Monoclinic In4AlGaTe2Se4 from first principles

This crystal was built from In2GaTeSe2 (Cm; itself made from InSe by substitution) by replacing 50% of the Ga by Al in an ordered pattern.

Method
Structure relaxed by HSE06+D3 in the program VASP. Relaxed separately: r2SCAN+D3(BJ) (VASP) and the machine-learned potential MACE-MPA-0+D3(BJ).

Computing times, on virtual CPUs of a shared AMD EPYC server
Method | k-points | One run
HSE06+D3 (VASP) | 3×2×3 | not given
r2SCAN+D3(BJ) (VASP) | 6×3×6 | not given
r2SCAN+D4 (VASP) | 6×3×6 | not given
TASK (GPAW) | 6×3×6 | 17 min on 8 CPUs
MACE-MPA-0+D3(BJ) | n/a | under 1 s on 1 CPU
One run is the wall time to compute the 12-atom cell from scratch, at fixed geometry with those k-points, plus any analysis of its bands, orbitals and charges, which differs between methods. Semilocal runs correct the energies, forces and stresses of HSE06+D3 (VASP) for a coarse k-mesh, and a single run's time leaves them out.

Spin-orbit coupling is left out of the properties listed below, though the crystal holds Te. HSE06+D3 (VASP): In tests on layered crystals, this functional mostly had a layer's own lattice within 1%, but put the layers 2 to 3% too far apart. The HSE06+D3 k-mesh is coarse, which can put its gap about 0.1 eV off.

Properties
Method | Band gap (eV) | Formation energy (eV/atom) | Volume per atom (Å³) | Bulk modulus (GPa)
HSE06+D3 | 1.33 | n/a | 30.54 | n/a
r2SCAN+D3(BJ) | 0.92 | −0.576 | 30.06 | n/a
MACE-MPA-0+D3(BJ) | n/a | −0.437 | 30.04 | 28

In HSE06+D3 the gap is direct; the valence edge is mainly Se p and Te p. Rev-vdW-DF2 in the program VASP disagrees on the band gap, giving 0.29 eV. Local-orbital LDA in the program GPAW disagrees on the band gap, giving 0.39 eV.

Stability
At 0 K, MACE-MPA-0+D3(BJ) finds no imaginary vibration in a supercell of 24 atoms. Its HSE06+D3 energy of mixing from In2GaTeSe2 and In2AlTeSe2 in the Cm structure is +6 meV/atom.

Structure
The crystal is monoclinic (Cm). Its primitive cell in extended XYZ format, in Å:
12
Lattice="0 4.034 0 2.3769 0 -8.6597 -10.4924 -2.017 0.0107" pbc="T T T"
Al -4.659 0 -5.75
Ga -1.063 2.017 -5.895
Se -5.853 2.017 -1.026
Se -2.376 0 -1.168
Se -0.056 0 -4.783
Se -9.284 0 -1.214
In -8.154 2.017 -5.912
In 0.004 0 -0.038
In -4.661 0 -8.424
In -1.112 2.017 -8.525
Te -3.392 2.017 -4.595
Te -6.922 0 -4.398